Tetragonal AuTaF6 from first principles

This crystal was derived from AgTaF6 (P42/mcm) by replacing Ag by Au.

PBEsol: plane-wave DFT, gave the structure
HSE06: hybrid DFT, relaxed for itself
r2SCAN0+SOC: hybrid DFT, relaxed for itself

Computing times, on virtual CPUs of a shared AMD EPYC server
Method | k-points | One run
PBEsol | 6×6×3 | 37 s on 1 CPU
r2SCAN | 6×6×3 | 28 s on 1 CPU
HSE06 | 3×3×2 | 43 s on 1 CPU
r2SCAN0+SOC | 3×3×2 | 2.1 min on 6 CPUs
One run is the wall time to compute the 16-atom cell from scratch, at fixed geometry with those k-points, plus any analysis of its bands, orbitals and charges, which differs between methods. Semilocal runs correct the energies, forces and stresses of HSE06 and r2SCAN0+SOC for a coarse k-mesh, and a single run's time leaves them out.

A machine-learned potential finds that this structure, once disturbed, distorts and gains at least 31 meV per atom. The r2SCAN0+SOC k-mesh misses a band edge, which was reached by a step of 0.12 eV along the PBEsol bands. r2SCAN0 is a global hybrid on r2SCAN. r2SCAN0 typically makes a semiconductor's gap 0.7 eV too wide. The HSE06 k-mesh is coarse, which can put its gap about 0.05 eV off.

The crystal is tetragonal (P42/mcm). Its primitive cell in extended XYZ format, in Å:
16
Lattice="5.0406 0 0 0 5.0406 0 0 0 9.478" pbc="T T T"
F 1.171 1.171 0
F 3.87 3.87 0
F 3.87 1.171 4.739
F 1.171 3.87 4.739
F 1.557 1.557 3.398
F 3.484 3.484 6.08
F 3.484 1.557 8.137
F 1.557 3.484 1.341
F 3.484 3.484 3.398
F 1.557 1.557 6.08
F 1.557 3.484 8.137
F 3.484 1.557 1.341
Au 0 0 2.369
Au 0 0 7.108
Ta 2.52 2.52 0
Ta 2.52 2.52 4.739

Ta has 6 F at 1.91 Å; Au has 8 F at 2.43 to 2.89 Å.

At 0 K, PBEsol finds it unstable against strain.

Property | PBEsol | HSE06 | r2SCAN0+SOC
Band gap (eV) | 1.61 | 3.70 | 4.21
Formation energy (eV/atom) | −2.426 | −2.627 | n/a
Volume per atom (Å³) | 15.05 | 16.05 | 15.13
Harmonic-mean electron mass (m_e) | 0.666 | 0.765 | n/a
Mean electronic permittivity | 3.02 | n/a | n/a
Highest TO phonon at Γ (cm⁻¹) | 673 | 695 | n/a

In PBEsol the gap is nearly direct; the valence edge is mainly Au d; the conduction edge is mainly Au s.